Relaxed structures from a DFT study of Sn on Ta's site in Ta3N5 (Cmcm)

They can include metastable forms and reference structures, such as a clean host or a free molecule. Learned potentials proposed many of the starting structures, and made any amorphous part.

A periodic cell (N50SnTa29, charge -1), relaxed in r2SCAN:
80
Lattice="0 -10.2616 0 0 0 10.2984 -9.6807 -5.1308 0" pbc="T T T"
Ta -7.751 -11.634 0.617
Ta -3.869 -11.632 0.615
Ta -9.677 -6.511 0.612
Ta -5.801 -6.501 0.62
Ta -1.921 -6.509 0.619
N -9.679 -12.19 0.716
N -5.799 -12.233 0.748
N -7.741 -7.111 0.749
N -3.88 -7.104 0.741
N -1.936 -1.974 0.754
N -9.678 -14.929 1.147
N -7.733 -9.776 1.227
N -3.868 -9.779 1.222
N -5.812 -4.648 1.222
N -1.954 -4.646 1.224
N -7.697 -12.664 2.573
Sn -0.003 -8.313 2.572
Ta -7.749 -8.244 2.572
Ta -3.874 -8.244 2.573
N -5.814 -7.538 2.572
N -1.992 -7.531 2.571
Ta -5.82 -3.11 2.571
Ta -1.952 -3.115 2.57
N -3.866 -2.416 2.571
N 0.001 -2.42 2.572
N -7.723 -9.776 3.922
N -3.868 -9.779 3.924
N -5.807 -4.647 3.923
N -1.951 -4.646 3.922
N -9.677 -14.93 4
N -5.8 -12.234 4.395
N -7.742 -7.11 4.391
N -3.883 -7.106 4.401
N -0.002 -7.058 4.423
N -1.938 -1.975 4.389
Ta -7.754 -11.636 4.527
Ta -3.872 -11.631 4.532
Ta -9.679 -6.513 4.54
Ta -5.805 -6.499 4.528
Ta -1.924 -6.505 4.527
Ta -7.736 -8.895 5.761
Ta -3.87 -8.888 5.762
Ta -0.001 -8.909 5.797
Ta -5.81 -3.759 5.761
Ta -1.943 -3.763 5.761
N -7.739 -13.422 5.921
N -9.678 -8.301 5.907
N -5.804 -8.292 5.916
N -1.936 -8.291 5.922
N -3.871 -3.159 5.912
N -7.731 -10.739 6.375
N -3.867 -10.741 6.373
N -5.814 -5.61 6.374
N -1.957 -5.607 6.374
N -0.004 -0.493 6.4
N -5.798 -12.953 7.721
N -9.676 -12.932 7.723
Ta -7.723 -12.27 7.723
Ta -3.856 -12.276 7.723
N -7.738 -7.834 7.724
N -3.874 -7.822 7.723
Ta -9.669 -7.166 7.723
Ta -5.799 -7.145 7.724
Ta -1.93 -7.138 7.723
N -1.936 -2.703 7.721
N -9.679 -5.625 9.046
N -7.719 -10.739 9.069
N -3.864 -10.741 9.068
N -5.808 -5.61 9.07
N -1.949 -5.607 9.067
N -7.739 -13.424 9.524
N -5.805 -8.293 9.532
N -1.937 -8.29 9.524
N -3.871 -3.159 9.533
N 0.001 -3.173 9.536
Ta -0.002 -8.908 9.643
Ta -7.74 -8.892 9.683
Ta -3.874 -8.887 9.68
Ta -5.813 -3.758 9.681
Ta -1.945 -3.764 9.682

A periodic cell (N50SnTa29, charge +1), relaxed in r2SCAN:
80
Lattice="0 -10.2616 0 0 0 10.2984 -9.6807 -5.1308 0" pbc="T T T"
Ta -7.697 -11.639 0.612
Ta -3.849 -11.636 0.633
Ta -9.675 -6.533 0.619
Ta -5.821 -6.504 0.63
Ta -1.977 -6.508 0.611
N -5.794 -12.226 0.742
N -0.002 -7.197 0.661
N -3.887 -7.103 0.735
N -7.735 -7.145 0.761
N -1.941 -2.01 0.759
N -7.748 -9.801 1.218
N -3.868 -9.775 1.225
N -1.932 -4.668 1.216
N -5.813 -4.644 1.224
N -0.008 -10.139 1.817
N -7.695 -12.626 2.573
Ta -7.756 -8.273 2.576
Ta -3.881 -8.244 2.575
Sn -0.006 -8.139 2.577
N -5.797 -7.539 2.574
N -1.994 -7.482 2.574
Ta -5.811 -3.112 2.575
Ta -1.933 -3.14 2.575
N 0 -2.591 2.575
N -3.881 -2.412 2.572
N -0.005 -10.155 3.262
N -7.739 -9.8 3.931
N -3.864 -9.774 3.924
N -1.936 -4.666 3.933
N -5.813 -4.642 3.926
N -5.796 -12.227 4.404
N -7.736 -7.139 4.382
N -3.887 -7.103 4.411
N -1.942 -2.004 4.382
Ta -7.701 -11.635 4.543
Ta -3.851 -11.633 4.517
N -0.003 -7.205 4.492
Ta -9.677 -6.513 4.503
Ta -5.824 -6.501 4.519
Ta -1.979 -6.503 4.542
Ta -7.755 -8.874 5.76
Ta -3.903 -8.893 5.755
Ta -5.779 -3.764 5.758
Ta -1.933 -3.741 5.758
N -9.679 -8.251 5.926
N -5.825 -8.289 5.926
N -3.855 -3.154 5.92
N -7.713 -13.433 5.952
Ta 0 -8.716 5.97
N -1.963 -8.298 5.956
N -0.001 -0.395 6.241
N -7.724 -10.732 6.373
N -3.862 -10.735 6.367
N -5.811 -5.605 6.369
N -1.971 -5.598 6.375
N -9.678 -12.908 7.734
N -5.756 -12.912 7.723
Ta -7.593 -12.214 7.73
Ta -3.818 -12.239 7.724
N -7.776 -7.777 7.72
N -3.917 -7.788 7.725
Ta -9.668 -7.061 7.712
Ta -5.838 -7.114 7.722
Ta -2.071 -7.086 7.726
N -1.899 -2.646 7.72
N -7.701 -10.733 9.071
N -3.855 -10.736 9.078
N -5.811 -5.606 9.078
N -1.977 -5.601 9.069
N -9.679 -5.53 9.193
N -7.714 -13.433 9.501
Ta -0.003 -8.72 9.501
N -9.68 -8.259 9.508
N -5.826 -8.291 9.521
N -1.964 -8.301 9.498
N -3.856 -3.157 9.526
Ta -7.753 -8.877 9.692
Ta -3.906 -8.895 9.691
Ta -5.78 -3.766 9.69
Ta -1.937 -3.746 9.69

A periodic cell (N50SnTa29, atomic moments summing to 0.7 μB), relaxed in r2SCAN:
80
Lattice="0 -10.2616 0 0 0 10.2984 -9.6807 -5.1308 0" pbc="T T T"
Ta -7.748 -11.645 0.622
Ta -3.869 -11.631 0.619
Ta -9.679 -6.498 0.595
Ta -5.81 -6.503 0.622
Ta -1.929 -6.512 0.619
N -5.797 -12.229 0.747
N -3.886 -7.107 0.741
N -0.004 -7.069 0.695
N -7.746 -7.113 0.75
N -1.934 -1.981 0.752
N -0.028 -9.797 1.142
N -7.752 -9.779 1.225
N -3.87 -9.778 1.223
N -1.946 -4.65 1.226
N -5.812 -4.646 1.22
N -7.696 -12.661 2.563
Sn -0.001 -8.32 2.569
Ta -7.748 -8.248 2.574
Ta -3.877 -8.244 2.573
N -5.818 -7.53 2.572
N -1.996 -7.525 2.574
Ta -5.817 -3.112 2.571
Ta -1.949 -3.117 2.567
N -3.866 -2.41 2.572
N 0 -2.42 2.583
N -7.701 -9.773 3.92
N -3.866 -9.776 3.923
N -5.803 -4.644 3.921
N -1.952 -4.64 3.923
N -9.641 -14.93 4.015
N -5.803 -12.238 4.397
N -7.744 -7.114 4.402
N -3.885 -7.107 4.403
N -0.001 -7.044 4.404
N -1.94 -1.974 4.392
Ta -7.753 -11.624 4.528
Ta -3.873 -11.626 4.524
Ta -9.68 -6.524 4.529
Ta -5.805 -6.493 4.522
Ta -1.926 -6.501 4.521
Ta -9.68 -14.048 5.82
Ta -7.733 -8.887 5.776
Ta -3.871 -8.886 5.776
Ta -5.812 -3.756 5.771
Ta -1.948 -3.761 5.769
N -7.742 -13.421 5.928
N -9.679 -8.295 5.904
N -5.801 -8.291 5.918
N -1.928 -8.284 5.918
N -3.872 -3.157 5.914
N -7.748 -10.739 6.375
N -3.868 -10.741 6.373
N -5.824 -5.61 6.372
N -1.958 -5.607 6.379
N -0.029 -0.496 6.403
N -5.8 -12.956 7.72
N -9.677 -12.94 7.742
Ta -7.721 -12.266 7.731
Ta -3.858 -12.274 7.728
N -7.739 -7.833 7.71
N -3.872 -7.83 7.72
Ta -9.672 -7.165 7.722
Ta -5.803 -7.142 7.727
Ta -1.936 -7.135 7.725
N -1.936 -2.707 7.717
N -7.707 -10.735 9.066
N -3.861 -10.74 9.069
N -9.667 -5.63 9.052
N -5.808 -5.608 9.068
N -1.956 -5.605 9.067
N -7.734 -13.416 9.528
N -9.678 -8.309 9.531
N -5.806 -8.286 9.53
N -1.94 -8.288 9.522
N -3.869 -3.156 9.533
Ta -0.002 -8.889 9.639
Ta -7.741 -8.893 9.694
Ta -3.875 -8.885 9.678
Ta -5.806 -3.758 9.68
Ta -1.941 -3.761 9.688

A periodic cell (N50SnTa29, charge -1), relaxed in r2SCAN:
80
Lattice="0 -10.2616 0 0 0 10.2984 -9.6807 -5.1308 0" pbc="T T T"
Ta -7.744 -11.631 0.626
Ta -3.869 -11.63 0.618
Ta -9.677 -6.494 0.605
Ta -5.803 -6.501 0.62
Ta -1.926 -6.503 0.629
N -9.679 -12.226 0.745
N -5.808 -12.228 0.76
N -7.745 -7.095 0.76
N -3.872 -7.098 0.759
N -1.937 -1.964 0.762
N -7.741 -9.783 1.231
N -3.883 -9.779 1.225
N -0.004 -9.776 1.205
N -1.941 -4.651 1.23
N -5.805 -4.648 1.225
N -7.745 -12.693 2.568
Ta -7.75 -8.251 2.573
Ta -0.012 -8.267 2.583
Ta -3.883 -8.243 2.571
N -5.808 -7.563 2.562
N -1.939 -7.564 2.566
Ta -5.821 -3.112 2.576
Ta -1.95 -3.12 2.574
N -0.001 -2.455 2.564
N -3.876 -2.432 2.565
N -9.678 -14.936 3.865
N -7.729 -9.782 3.922
N -3.874 -9.782 3.92
N -1.946 -4.651 3.922
N -5.802 -4.649 3.922
N -5.804 -12.231 4.376
N -7.737 -7.106 4.368
N -3.878 -7.101 4.371
N -0.003 -7.057 4.367
N -1.942 -1.977 4.372
Ta -7.75 -11.639 4.532
Ta -3.866 -11.638 4.529
Ta -9.677 -6.501 4.489
Ta -5.808 -6.503 4.534
Ta -1.93 -6.506 4.535
Ta -7.738 -8.899 5.761
Ta -3.862 -8.895 5.755
Sn 0.001 -8.905 5.832
Ta -5.815 -3.761 5.762
Ta -1.937 -3.766 5.76
N -7.707 -13.396 5.921
N -9.676 -8.339 5.895
N -5.801 -8.276 5.911
N -1.971 -8.266 5.925
N -3.871 -3.148 5.909
N -7.7 -10.737 6.376
N -3.852 -10.745 6.371
N -9.676 -5.726 6.368
N -5.822 -5.612 6.374
N -1.982 -5.607 6.375
N -5.791 -12.949 7.732
Ta -7.713 -12.262 7.738
Ta -3.853 -12.279 7.719
N -7.739 -7.859 7.733
N -3.884 -7.823 7.739
Ta -9.672 -7.153 7.693
Ta -5.807 -7.149 7.721
Ta -1.948 -7.132 7.742
N -1.933 -2.721 7.729
N -9.679 -12.903 7.77
N -7.733 -10.738 9.078
N -3.867 -10.741 9.07
N -9.676 -5.613 9.062
N -5.807 -5.61 9.07
N -1.947 -5.607 9.079
N -7.733 -13.424 9.541
N -5.811 -8.286 9.547
N -1.944 -8.293 9.543
N -3.869 -3.155 9.545
N 0 -3.171 9.566
Ta -7.754 -8.884 9.68
Ta -3.882 -8.889 9.677
Ta -0.003 -8.883 9.656
Ta -5.806 -3.76 9.681
Ta -1.935 -3.754 9.682

A periodic cell (N50SnTa29, charge +1), relaxed in r2SCAN:
80
Lattice="0 -10.2616 0 0 0 10.2984 -9.6807 -5.1308 0" pbc="T T T"
N -9.68 -12.144 0.629
Ta -7.699 -11.611 0.605
Ta -3.86 -11.626 0.607
Ta -5.811 -6.497 0.609
Ta -1.974 -6.482 0.607
N -5.78 -12.231 0.729
N -3.898 -7.1 0.723
Ta -9.677 -6.529 0.655
N -7.748 -7.094 0.774
N -1.932 -1.961 0.776
N -7.724 -9.773 1.218
N -3.882 -9.776 1.215
N -5.813 -4.645 1.215
N -1.962 -4.641 1.215
N -0.002 -9.779 1.252
Ta -0.008 -8.172 2.352
N -7.722 -12.617 2.504
Ta -3.879 -8.249 2.54
N -1.963 -7.485 2.496
Ta -5.822 -3.116 2.541
Ta -7.732 -8.265 2.551
N -5.798 -7.57 2.561
Ta -1.964 -3.137 2.554
N -0.001 -2.451 2.577
N -3.883 -2.445 2.566
N -7.769 -9.818 3.92
N -3.86 -9.785 3.911
N -5.814 -4.652 3.915
N -1.9 -4.689 3.918
N -9.673 -14.033 4.127
N -0.004 -7.323 4.335
N -5.822 -12.244 4.376
N -7.722 -7.097 4.361
N -3.859 -7.118 4.371
N -1.956 -1.974 4.368
Ta -7.72 -11.699 4.525
Ta -3.874 -11.637 4.508
Ta -1.958 -6.57 4.522
Ta -5.802 -6.505 4.516
Ta -9.677 -6.848 4.688
Ta -7.656 -8.962 5.75
Ta -2.022 -3.83 5.748
Ta -3.84 -8.914 5.756
N -9.674 -8.383 5.844
Ta -5.836 -3.78 5.758
N -5.787 -8.299 5.899
N -3.888 -3.178 5.898
N -7.706 -13.395 5.979
N -1.971 -8.267 5.978
Sn -9.678 -14.103 6.143
N 0 -0.665 6.319
N -7.699 -10.765 6.367
N -3.844 -10.763 6.357
N -5.84 -5.629 6.361
N -1.993 -5.636 6.363
N -5.763 -12.94 7.74
Ta -3.839 -12.276 7.718
N -7.76 -7.879 7.708
N -3.909 -7.817 7.745
Ta -5.823 -7.148 7.719
N -1.913 -2.742 7.702
Ta -7.656 -12.255 7.761
N 0 -7.745 7.84
Ta -9.674 -7.172 7.783
Ta -2.003 -7.124 7.761
N -1.998 -5.583 9.049
N -7.678 -10.714 9.052
N -3.846 -10.745 9.061
N -9.675 -5.605 9.058
N -5.818 -5.615 9.06
N -7.72 -13.431 9.54
N -5.824 -8.282 9.54
N -1.956 -8.301 9.544
N -3.856 -3.149 9.539
Ta -0.004 -8.868 9.632
N 0 -3.14 9.586
Ta -7.735 -8.879 9.667
Ta -3.893 -8.892 9.665
Ta -5.794 -3.766 9.669
Ta -1.953 -3.751 9.669

A periodic cell (N50SnTa29, charge +3), relaxed in r2SCAN:
80
Lattice="0 -10.2616 0 0 0 10.2984 -9.6807 -5.1308 0" pbc="T T T"
Ta -7.731 -11.589 0.604
Ta -3.885 -11.62 0.59
Ta -9.624 -6.486 0.566
Ta -5.752 -6.485 0.594
N -7.701 -7.083 0.741
Ta -1.928 -6.491 0.685
N -1.911 -1.952 0.736
N -9.662 -12.222 0.762
N -5.814 -12.219 0.751
N -3.844 -7.102 0.779
N -9.646 -14.903 1.189
N -3.867 -9.776 1.215
N -7.701 -9.744 1.204
N -5.828 -4.646 1.21
N -1.95 -4.627 1.25
Ta -9.648 -13.41 2.531
Ta -7.643 -8.246 2.548
N -9.65 -7.504 2.534
Ta -1.995 -3.064 2.535
N -3.884 -2.421 2.55
N -7.751 -12.688 2.57
Ta -3.82 -8.299 2.609
N -5.739 -7.595 2.592
N -1.907 -7.556 2.553
Ta -5.833 -3.118 2.553
N -7.758 -9.737 3.918
N -5.724 -4.665 3.903
N -1.936 -4.573 3.88
N -9.646 -14.952 3.969
N -3.694 -9.794 3.972
Ta -9.639 -6.59 4.276
N -5.814 -12.241 4.354
N -7.686 -7.069 4.378
N -0.018 -7.042 4.367
Ta -1.917 -6.361 4.372
N -1.939 -2.005 4.389
Ta -3.885 -11.654 4.512
Ta -7.713 -11.581 4.51
N -3.773 -7.184 4.484
Ta -5.732 -6.497 4.513
Sn -9.628 -13.811 5.706
Ta -5.794 -3.778 5.746
Ta -7.768 -8.836 5.779
Ta -1.935 -3.719 5.799
N -7.669 -13.391 5.928
Ta -3.97 -8.958 5.856
N -5.811 -8.368 5.928
N -3.848 -3.177 5.895
N -0.008 -2.923 5.89
N -1.882 -5.693 6.268
N -5.795 -5.636 6.345
N -4.155 -10.823 6.354
N -7.765 -10.695 6.351
N -1.75 -9.685 6.429
N -1.047 -10.681 6.707
N -3.749 -7.798 7.595
N -5.792 -12.963 7.721
Ta -3.896 -12.296 7.705
Ta -7.691 -12.22 7.72
N -7.736 -7.756 7.716
N -0.031 -7.718 7.682
Ta -5.78 -7.12 7.72
N -1.963 -2.875 7.751
Ta -0.08 -2.008 7.785
Ta -1.899 -6.936 7.859
N -9.641 -5.561 9.008
N -7.719 -10.701 9.063
N -3.787 -10.741 9.053
N -5.756 -5.603 9.06
N -1.912 -5.558 9.128
N -7.746 -13.377 9.499
N -5.743 -8.284 9.486
N -9.664 -8.248 9.506
Ta -7.693 -8.845 9.639
N -1.915 -8.249 9.558
N -3.886 -3.148 9.563
Ta -9.664 -13.958 9.662
Ta -3.816 -8.899 9.689
Ta -5.818 -3.746 9.676
Ta -1.964 -3.68 9.729

A periodic cell (N50SnTa29, charge +3, atomic moments summing to 1.4 μB), relaxed in r2SCAN:
80
Lattice="0 -10.2616 0 0 0 10.2984 -9.6807 -5.1308 0" pbc="T T T"
Ta -7.71 -11.579 0.628
Ta -3.873 -11.618 0.623
Ta -5.782 -6.469 0.604
Ta -9.637 -6.492 0.66
Ta -1.979 -6.461 0.711
N -9.676 -12.181 0.822
N -5.808 -12.208 0.775
N -7.713 -7.085 0.779
N -3.881 -7.074 0.785
N -1.916 -1.934 0.772
N -3.841 -9.76 1.209
N -7.716 -9.745 1.239
N -5.814 -4.629 1.219
N -1.925 -4.597 1.248
N -9.605 -14.883 1.31
Ta -0.008 -8.179 2.489
N -1.959 -7.501 2.542
N -7.749 -12.705 2.607
Ta -3.919 -8.271 2.588
Ta -7.737 -8.23 2.587
N -5.794 -7.552 2.6
N -9.676 -7.502 2.596
Ta -5.815 -3.118 2.569
Ta -1.951 -3.078 2.577
N -3.878 -2.417 2.568
N -7.78 -9.784 3.937
N -4.109 -9.835 3.87
N -5.754 -4.664 3.926
N -1.885 -4.644 3.896
N -0.948 -9.799 4.028
N -5.819 -12.273 4.413
N -7.738 -7.057 4.391
Ta -1.899 -6.445 4.395
N -1.98 -2.098 4.444
Ta -3.915 -11.66 4.517
Ta -7.738 -11.65 4.539
N -3.801 -7.184 4.46
N -0.006 -7.238 4.466
Ta -5.791 -6.499 4.516
Ta -0.029 -1.529 4.636
N -1.734 -9.256 4.899
Ta -3.988 -8.924 5.72
Ta -7.753 -8.921 5.775
Ta -5.782 -3.794 5.782
Ta -1.973 -3.795 5.81
N -5.819 -8.38 5.907
N -0.011 -3.126 5.885
Sn -9.571 -13.932 6.041
N -7.639 -13.386 5.985
N -3.86 -3.204 5.956
N -1.925 -5.753 6.288
N -9.546 -5.654 6.339
N -3.803 -10.764 6.351
N -7.762 -10.735 6.386
N -5.795 -5.658 6.361
N -3.736 -7.847 7.567
Ta -3.821 -12.246 7.729
N -7.713 -7.804 7.716
Ta -9.633 -7.081 7.748
Ta -5.762 -7.147 7.726
N -1.889 -2.714 7.727
N -5.758 -12.898 7.763
Ta -7.636 -12.22 7.773
N -0.063 -7.704 7.784
Ta -1.939 -6.925 7.904
N -7.701 -10.701 9.099
N -3.819 -10.725 9.071
N -5.76 -5.596 9.06
N -1.973 -5.52 9.137
N -0.019 -0.422 9.097
N -7.747 -13.396 9.532
N -5.751 -8.266 9.504
N -9.638 -8.223 9.571
N -1.927 -8.231 9.616
N -3.854 -3.128 9.565
Ta -3.828 -8.894 9.695
Ta -0.001 -8.854 9.711
Ta -7.706 -8.837 9.688
Ta -5.792 -3.737 9.679
Ta -1.917 -3.639 9.736

A periodic cell (N50SnTa29, atomic moments summing to 0.7 μB), relaxed in r2SCAN:
80
Lattice="0 -10.2616 0 0 0 10.2984 -9.6807 -5.1308 0" pbc="T T T"
Ta -7.741 -11.633 0.626
Ta -3.872 -11.629 0.617
Ta -9.676 -6.506 0.611
Ta -5.803 -6.501 0.619
Ta -1.929 -6.504 0.626
N 0.001 -7.103 0.742
N -5.808 -12.229 0.76
N -7.744 -7.096 0.762
N -3.872 -7.099 0.759
N -1.938 -1.968 0.761
N -7.748 -9.781 1.228
N -3.886 -9.779 1.223
N -0.007 -9.78 1.218
N -1.931 -4.651 1.228
N -5.807 -4.647 1.224
N -7.746 -12.687 2.568
Ta -7.742 -8.253 2.569
Ta -0.008 -8.261 2.574
Ta -3.883 -8.245 2.567
N -5.807 -7.566 2.562
N -1.938 -7.552 2.568
Ta -5.817 -3.114 2.573
Ta -1.951 -3.122 2.565
N -3.876 -2.433 2.566
N -0.001 -2.447 2.563
N -9.678 -14.94 3.861
N -7.729 -9.785 3.922
N -3.866 -9.781 3.918
N -1.928 -4.651 3.92
N -5.799 -4.649 3.921
N -5.804 -12.234 4.378
N -7.738 -7.111 4.367
N -3.881 -7.103 4.37
N -0.003 -7.077 4.376
N -1.943 -1.984 4.37
Ta -7.745 -11.64 4.528
Ta -3.864 -11.635 4.522
Ta -9.679 -6.528 4.489
Ta -5.81 -6.502 4.532
Ta -1.94 -6.507 4.522
Sn -9.679 -14.025 5.845
Ta -7.733 -8.9 5.771
Ta -3.864 -8.9 5.759
Ta -5.815 -3.762 5.763
Ta -1.939 -3.768 5.765
N -7.706 -13.398 5.926
N -9.676 -8.324 5.889
N -5.8 -8.279 5.91
N -1.971 -8.258 5.921
N -3.868 -3.151 5.908
N -7.713 -10.74 6.376
N -3.853 -10.748 6.37
N -5.827 -5.614 6.372
N -1.989 -5.609 6.375
N -0.005 -0.58 6.366
N -5.79 -12.945 7.733
Ta -7.707 -12.263 7.741
Ta -3.857 -12.277 7.719
N -7.74 -7.861 7.728
N -3.885 -7.825 7.737
Ta -9.674 -7.145 7.695
Ta -5.808 -7.147 7.722
Ta -1.958 -7.131 7.743
N -1.928 -2.72 7.727
N 0 -7.78 7.779
N -7.736 -10.737 9.076
N -3.864 -10.742 9.07
N -9.672 -5.606 9.063
N -5.804 -5.61 9.069
N -1.94 -5.605 9.076
N -7.731 -13.421 9.543
N -5.812 -8.282 9.546
N -1.946 -8.291 9.545
N -3.867 -3.157 9.543
N -9.678 -8.287 9.559
Ta -7.749 -8.885 9.676
Ta -3.881 -8.89 9.676
Ta -0.002 -8.873 9.652
Ta -5.804 -3.762 9.681
Ta -1.938 -3.752 9.678

A periodic cell (N50SnTa29, charge +2, atomic moments summing to 0.7 μB), relaxed in r2SCAN:
80
Lattice="0 -10.2616 0 0 0 10.2984 -9.6807 -5.1308 0" pbc="T T T"
Ta -7.72 -11.666 0.64
Ta -3.884 -11.631 0.641
Ta -5.787 -6.503 0.644
Ta -1.949 -6.533 0.646
N -9.679 -12.264 0.743
Ta -9.674 -6.526 0.659
N -5.811 -12.247 0.777
N -7.738 -7.102 0.762
N -3.866 -7.115 0.773
N -1.942 -1.973 0.764
N -7.724 -9.815 1.239
N -3.866 -9.79 1.248
N 0 -9.793 1.177
N -5.816 -4.66 1.247
N -1.972 -4.681 1.241
Ta -7.661 -8.31 2.536
Ta -0.008 -8.235 2.52
Ta -2.035 -3.177 2.538
N -0.001 -2.556 2.459
N -7.756 -12.693 2.578
Ta -3.865 -8.267 2.587
N -5.779 -7.592 2.56
N -1.927 -7.555 2.574
Ta -5.837 -3.139 2.59
N -3.904 -2.461 2.568
N -0.005 -10.002 3.742
N -7.721 -9.791 3.943
N -3.864 -9.786 3.946
N -5.822 -4.657 3.949
N -1.927 -4.659 3.942
N -7.707 -7.16 4.334
Ta -9.679 -6.856 4.314
N -1.972 -2.025 4.342
N -5.805 -12.228 4.386
N -0.002 -7.173 4.382
N -3.875 -7.096 4.38
Ta -7.714 -11.629 4.549
Ta -3.876 -11.644 4.54
Ta -1.962 -6.496 4.547
Ta -5.801 -6.514 4.551
N -0.003 -10.199 5.079
Ta -7.718 -8.883 5.786
Ta -3.87 -8.909 5.777
Ta -5.806 -3.776 5.782
Ta -1.961 -3.751 5.784
N -5.811 -8.286 5.934
N -9.675 -8.141 5.949
N -3.863 -3.159 5.931
N -7.651 -13.355 5.993
Sn 0.001 -8.488 6.028
N -2.027 -8.225 5.996
N -3.846 -10.756 6.384
N -7.772 -10.716 6.389
N -5.83 -5.625 6.387
N -1.938 -5.584 6.388
Ta -3.853 -12.262 7.747
N -5.757 -12.945 7.776
Ta -7.621 -12.215 7.788
N -7.731 -7.863 7.773
N -3.916 -7.812 7.786
Ta -5.81 -7.136 7.751
Ta -2.042 -7.082 7.79
N -1.942 -2.72 7.767
N 0 -7.636 7.871
Ta -9.675 -7.3 7.936
N -9.677 -5.619 8.926
N -7.628 -10.732 9.107
N -3.868 -10.75 9.097
N -5.808 -5.62 9.095
N -2.032 -5.6 9.109
N -7.734 -13.428 9.543
N -1.942 -8.301 9.547
Ta -0.004 -8.874 9.645
N -9.679 -8.34 9.577
N -5.793 -8.294 9.585
N -3.886 -3.164 9.579
Ta -7.665 -8.901 9.707
Ta -3.871 -8.903 9.702
Ta -5.813 -3.777 9.703
Ta -2.019 -3.769 9.714

A periodic cell (N50SnTa29, charge +3), relaxed in r2SCAN:
80
Lattice="0 -10.2616 0 0 0 10.2984 -9.6807 -5.1308 0" pbc="T T T"
Ta -7.695 -11.657 0.624
Ta -3.878 -11.623 0.639
Ta -5.793 -6.495 0.642
Ta -1.975 -6.525 0.633
N -9.679 -12.233 0.732
Ta -9.674 -6.517 0.662
N -5.801 -12.245 0.778
N -7.745 -7.101 0.77
N -3.876 -7.113 0.772
N -1.936 -1.973 0.773
N -9.677 -14.91 1.204
N -7.692 -9.814 1.24
N -3.862 -9.787 1.247
N -5.819 -4.655 1.247
N -2.003 -4.681 1.242
Ta -0.008 -8.168 2.445
Ta -7.642 -8.32 2.531
Ta -2.052 -3.188 2.533
N -0.001 -2.602 2.465
N -7.752 -12.699 2.576
Ta -3.871 -8.267 2.588
N -5.779 -7.587 2.565
N -1.931 -7.56 2.566
Ta -5.83 -3.142 2.592
N -3.905 -2.458 2.579
N -0.025 -10.055 3.768
N -3.872 -9.783 3.946
N -7.715 -9.779 3.956
N -5.821 -4.657 3.95
N -1.934 -4.648 3.954
N -7.711 -7.113 4.343
Ta 0 -1.838 4.317
N -5.813 -12.233 4.39
N -0.001 -7.168 4.358
N -3.867 -7.103 4.38
N -1.971 -1.982 4.357
Ta -7.708 -11.629 4.535
Ta -3.888 -11.637 4.543
Ta -1.964 -6.495 4.536
Ta -5.79 -6.511 4.556
N -9.666 -15.334 5.024
Ta -7.704 -8.901 5.805
Ta -3.874 -8.911 5.779
Ta -5.802 -3.776 5.782
Ta -1.977 -3.765 5.805
N -5.809 -8.281 5.935
N -3.866 -3.155 5.933
Sn -9.679 -13.579 6.017
N -7.661 -13.37 5.987
N -9.674 -8.189 5.958
N -2.016 -8.246 5.991
N -3.859 -10.754 6.387
N -7.756 -10.728 6.389
N -5.818 -5.622 6.389
N -1.954 -5.598 6.386
Ta -3.856 -12.259 7.747
Ta -5.807 -7.131 7.75
N -5.76 -12.945 7.773
Ta -7.615 -12.216 7.792
N -7.732 -7.854 7.774
N -3.912 -7.814 7.78
Ta -2.047 -7.084 7.797
N -1.94 -2.715 7.767
N 0.001 -7.64 7.879
Ta -9.674 -7.305 7.949
N -9.679 -5.624 8.954
N -7.628 -10.727 9.104
N -3.865 -10.748 9.098
N -5.811 -5.618 9.095
N -2.032 -5.596 9.106
N -7.734 -13.424 9.551
Ta -0.003 -8.871 9.631
N -5.792 -8.288 9.582
N -1.941 -8.298 9.554
N -3.886 -3.159 9.576
N 0.001 -3.213 9.581
Ta -7.661 -8.894 9.71
Ta -3.873 -8.903 9.702
Ta -5.809 -3.779 9.701
Ta -2.025 -3.762 9.717
